Relaxed structures: Sr2PtLi

In Sr2PtLi, a fraction x of the Sr atoms was replaced by Ca. Every composition used one cell of 12 atoms with 6 of these sites, and the atoms and the lattice relaxed.

Sr2PtLi (Cm), relaxed in r2SCAN:
{"group": "Cm", "cell": {"a": 7.634, "b": 4.394, "c": 8.24, "beta": 108.26}, "sites": [["Li", "2a", 0.2524, 0.5, 0.2568], ["Pt", "2a", 0.4191, 0, 0.2561], ["Sr", "2a", 0.1708, 0, 0.5106], ["Sr", "2a", 0.4999, 0.5, 0.0032]]}

Sr2PtLi (Cm), relaxed in PBEsol:
{"group": "Cm", "cell": {"a": 7.566, "b": 4.352, "c": 8.056, "beta": 108.39}, "sites": [["Li", "2a", 0.2476, 0, 0.7431], ["Pt", "2a", 0.0809, 0.5, 0.744], ["Sr", "2a", 0.0001, 0, 0.9981], ["Sr", "2a", 0.3292, 0.5, 0.4882]]}

Sr2PtLi (Cm), relaxed in HSE06:
{"group": "Cm", "cell": {"a": 7.657, "b": 4.406, "c": 8.295, "beta": 108.25}, "sites": [["Li", "2a", 0.2524, 0.5, 0.2568], ["Pt", "2a", 0.4191, 0, 0.256], ["Sr", "2a", 0.1708, 0, 0.5101], ["Sr", "2a", 0.4999, 0.5, 0.0037]]}

Sr4Ca2Pt3Li3 (P1), relaxed in PBEsol:
12
Lattice="0.0211 -7.47 -0.0283 -6.4854 3.7533 -0.013 2.1306 -1.2791 -7.4301" pbc="T T T"
Sr -0.041 -5 -7.405
Sr -2.196 -1.322 -7.402
Sr 0.052 -7.493 -3.9
Sr -4.316 0.05 -3.885
Ca -2.168 -3.747 -3.717
Li -2.168 -1.236 -1.952
Pt -2.135 -6.213 -1.927
Li 0.012 -4.98 -1.948
Pt -4.321 -2.506 -1.948
Pt -0.024 -2.486 -1.901
Li -4.334 2.479 -1.872
Ca -0.011 0.003 -0.124

Sr4Ca2Pt3Li3 (P1), relaxed in HSE06:
12
Lattice="0.0156 -7.5519 -0.0535 -6.5457 3.7894 -0.0111 2.1391 -1.3157 -7.6691" pbc="T T T"
Sr -0.064 -5.092 -7.676
Sr -2.236 -1.366 -7.658
Sr 0.042 -7.574 -4.032
Sr -4.361 0.039 -4.005
Ca -2.186 -3.789 -3.845
Pt -2.164 -6.29 -2.013
Li 0.004 -5.042 -2.019
Pt -4.366 -2.543 -2.021
Pt -0.026 -2.521 -1.973
Li -2.192 -1.259 -2.016
Li -4.377 2.498 -1.941
Ca -0.017 -0.01 -0.133

SrCaPtLi (Cm), relaxed in PBEsol:
{"group": "Cm", "cell": {"a": 7.462, "b": 12.843, "c": 7.695, "beta": 108.44}, "sites": [["Ca", "2a", 0.1693, 0, 0.501], ["Ca", "4b", 0.0045, 0.3361, 0.0107], ["Li", "2a", 0.2542, 0.5, 0.2607], ["Li", "4b", 0.2499, 0.1673, 0.2503], ["Pt", "2a", 0.4191, 0, 0.256], ["Pt", "4b", 0.4177, 0.3334, 0.2511], ["Sr", "2a", 0, 0, 0.988], ["Sr", "4b", 0.1699, 0.3303, 0.525]]}

SrCaPtLi (Cm), relaxed in HSE06:
{"group": "Cm", "cell": {"a": 7.522, "b": 12.99, "c": 7.923, "beta": 108.12}, "sites": [["Ca", "2a", 0.1687, 0, 0.501], ["Ca", "4b", 0.0044, 0.3356, 0.011], ["Li", "2a", 0.2535, 0.5, 0.2588], ["Li", "4b", 0.2502, 0.1673, 0.2512], ["Pt", "2a", 0.4185, 0, 0.2555], ["Pt", "4b", 0.4176, 0.3334, 0.2518], ["Sr", "2a", 0.0009, 0, 0.9904], ["Sr", "4b", 0.1702, 0.3308, 0.5231]]}

SrCa5Pt3Li3 (Cm), relaxed in PBEsol:
{"group": "Cm", "cell": {"a": 7.382, "b": 12.734, "c": 7.452, "beta": 109.26}, "sites": [["Ca", "2a", 0.339, 0, 0.9994], ["Ca", "4b", 0.1633, 0.3336, 0.4874], ["Ca", "4b", 0.3303, 0.3307, 0.9999], ["Li", "2a", 0.0817, 0.5, 0.7454], ["Li", "4b", 0.0823, 0.1652, 0.7468], ["Pt", "2a", 0.4151, 0.5, 0.7544], ["Pt", "4b", 0.4159, 0.1681, 0.7445], ["Sr", "2a", 0.154, 0, 0.4639]]}

SrCa5Pt3Li3 (Cm), relaxed in HSE06:
{"group": "Cm", "cell": {"a": 7.426, "b": 12.872, "c": 7.682, "beta": 109.06}, "sites": [["Ca", "2a", 0.3391, 0, 0.9995], ["Ca", "4b", 0.162, 0.3336, 0.4876], ["Ca", "4b", 0.3314, 0.3309, 0.9991], ["Li", "2a", 0.082, 0.5, 0.7457], ["Li", "4b", 0.0822, 0.1653, 0.7467], ["Pt", "2a", 0.415, 0.5, 0.7523], ["Pt", "4b", 0.4164, 0.168, 0.7449], ["Sr", "2a", 0.1532, 0, 0.4659]]}

Ca2PtLi (Cm), relaxed in r2SCAN:
{"group": "Cm", "cell": {"a": 7.367, "b": 4.249, "c": 7.478, "beta": 109.27}, "sites": [["Ca", "2a", 0.173, 0, 0.5179], ["Ca", "2a", 0.4984, 0.5, 0.9962], ["Li", "2a", 0.2522, 0.5, 0.2566], ["Pt", "2a", 0.4186, 0, 0.2558]]}

Ca2PtLi (Cm), relaxed in PBEsol:
{"group": "Cm", "cell": {"a": 7.348, "b": 4.227, "c": 7.318, "beta": 109.49}, "sites": [["Ca", "2a", 0.1725, 0, 0.5187], ["Ca", "2a", 0.4986, 0.5, 0.9954], ["Li", "2a", 0.2523, 0.5, 0.2569], ["Pt", "2a", 0.4188, 0, 0.2556]]}
